Relaxed structures: PbBi2Se4

In a sheet of PbBi2Se4, every Pb atom was replaced by Sr or Cd. Each began in the structure of PbBi2Se4, and the atoms and the in-plane lattice relaxed within its symmetry.

A sheet of PbBi2Se4, relaxed in PBEsol (GPAW):
7
Lattice="0 4.1588 0 -3.6016 -2.0794 0 0 0 23.6267" pbc="T T F"
Se 0 0 6.541
Bi -1.201 2.079 8.068
Se -2.401 0 9.975
Pb 0 0 11.813
Se -1.201 2.079 13.651
Bi -2.401 0 15.558
Se 0 0 17.086

A sheet of PbBi2Se4, relaxed in revPBE+D3 (SIESTA):
7
Lattice="0 4.2467 0 -3.6778 -2.1234 0 0 0 23.6267" pbc="T T F"
Se 0 0 6.445
Bi -1.226 2.123 8.002
Se -2.452 0 9.945
Pb 0 0 11.813
Se -1.226 2.123 13.681
Bi -2.452 0 15.624
Se 0 0 17.182

A sheet of SrBi2Se4, relaxed in PBEsol (GPAW):
7
Lattice="0 4.192 0 -3.6304 -2.096 0 0 0 23.5328" pbc="T T F"
Se 0 0 6.478
Bi -1.21 2.096 7.988
Se -2.42 0 9.909
Sr 0 0 11.766
Se -1.21 2.096 13.624
Bi -2.42 0 15.545
Se 0 0 17.055

A sheet of SrBi2Se4, relaxed in revPBE+D3 (SIESTA):
7
Lattice="0 4.2694 0 -3.6974 -2.1347 0 0 0 23.5328" pbc="T T F"
Se 0 0 6.43
Bi -1.232 2.135 7.975
Se -2.465 0 9.934
Sr 0 0 11.766
Se -1.232 2.135 13.599
Bi -2.465 0 15.558
Se 0 0 17.103

A sheet of CdBi2Se4, relaxed in PBEsol (GPAW):
7
Lattice="0 4.0994 0 -3.5502 -2.0497 0 0 0 23.2614" pbc="T T F"
Se 0 0 6.604
Bi -1.183 2.05 8.158
Se -2.367 0 10.114
Cd 0 0 11.631
Se -1.183 2.05 13.147
Bi -2.367 0 15.103
Se 0 0 16.658

A sheet of CdBi2Se4, relaxed in r2SCAN (VASP):
7
Lattice="0 4.1382 0 -3.5838 -2.0691 0 0 0 23.2614" pbc="T T F"
Se 0 0 6.557
Bi -1.195 2.069 8.101
Se -2.389 0 10.076
Cd 0 0 11.631
Se -1.195 2.069 13.185
Bi -2.389 0 15.16
Se 0 0 16.704

A sheet of CdBi2Se4, relaxed in revPBE+D3 (SIESTA):
7
Lattice="0 4.1737 0 -3.6145 -2.0869 0 0 0 23.2614" pbc="T T F"
Se 0 0 6.563
Bi -1.205 2.087 8.154
Se -2.41 0 10.104
Cd 0 0 11.631
Se -1.205 2.087 13.157
Bi -2.41 0 15.107
Se 0 0 16.699

A sheet of CdBi2Se4, held on the lattice of PbBi2Se4, relaxed in PBEsol (GPAW):
7
Lattice="0 4.1587 0 -3.6016 -2.0794 0 0 0 23.6267" pbc="T T F"
Se 0 0 6.872
Bi -1.201 2.079 8.392
Se -2.401 0 10.323
Cd 0 0 11.813
Se -1.201 2.079 13.303
Bi -2.401 0 15.235
Se 0 0 16.755

A sheet of CdBi2Se4, held on the lattice of PbBi2Se4, relaxed in revPBE+D3 (SIESTA):
7
Lattice="0 4.2468 0 -3.6778 -2.1234 0 0 0 23.6267" pbc="T T F"
Se 0 0 6.842
Bi -1.226 2.123 8.395
Se -2.452 0 10.317
Cd 0 0 11.813
Se -1.226 2.123 13.31
Bi -2.452 0 15.232
Se 0 0 16.785
